Computed properties of BaCaCoWO6 (F-43m)

BaCaCoWO6 was built from Ba2CoWO6 (Fm-3m) by replacing 50% of the Ba by Ca in an ordered pattern.

VASP relaxed the cell in r2SCAN, with PBE PAW potentials (O, Ca_sv, Co, Ba_sv_GW, W_sv), a 520 eV cutoff, Gaussian smearing of 0.1 eV. A copy was also relaxed with the machine-learned potential PET-OMat-S and WC (GPAW).

Computing times, on virtual CPUs of a shared Intel Xeon server
Method | k-points | One run
r2SCAN (VASP) | 7×7×7 | not given
r2SCAN (GPAW) | 7×7×7 | 2.9 min on 8 CPUs
WC (GPAW) | 7×7×7 | 2.2 min on 6 CPUs
SCAN (GPAW) | 7×7×7 | 4.2 min on 8 CPUs
HSE03 (VASP) | 4×4×4 | not given
PET-OMat-S | n/a | under 1 s on 1 CPU
One run is the wall time to compute the 10-atom cell from scratch, at fixed geometry with those k-points, plus any analysis of its bands, orbitals and charges, which differs between methods.

A machine-learned potential finds that this structure, once disturbed, distorts and gains at least 26 meV per atom. The density of states is a broadened average over interpolated bands, and can be 20% or more from the value at the Fermi level itself. Bulk BaCaCoWO6 was computed with parallel spins. At its relaxed geometry under PBEsol, one antiparallel start ends about 100 meV per magnetic atom higher, and no other order was tried.

Cubic, F-43m (No. 216), with a = 7.948 Å
O 24f (0, 0, 0.258)
Co 4a (0, 0, 0)
Ca 4d (1/4, 1/4, 3/4)
Ba 4c (1/4, 1/4, 1/4)
W 4b (0, 0, 1/2)

At 0 K, PET-OMat-S finds it unstable, with imaginary vibration at the zone centre (down to 151i cm⁻¹).

Formation energy (eV/atom): r2SCAN gives −2.554, WC gives −2.311
Spin moment per atom (μB): r2SCAN gives 0.30, WC gives 0.30
Volume per atom (Å³): r2SCAN gives 12.55, PET-OMat-S gives 13.19, WC gives 12.38
Density of states within 0.4 eV of E_F (states/eV per atom): r2SCAN gives 0.32, WC gives 0.33

It has no band gap in r2SCAN, and the states at the Fermi level are mainly Co d.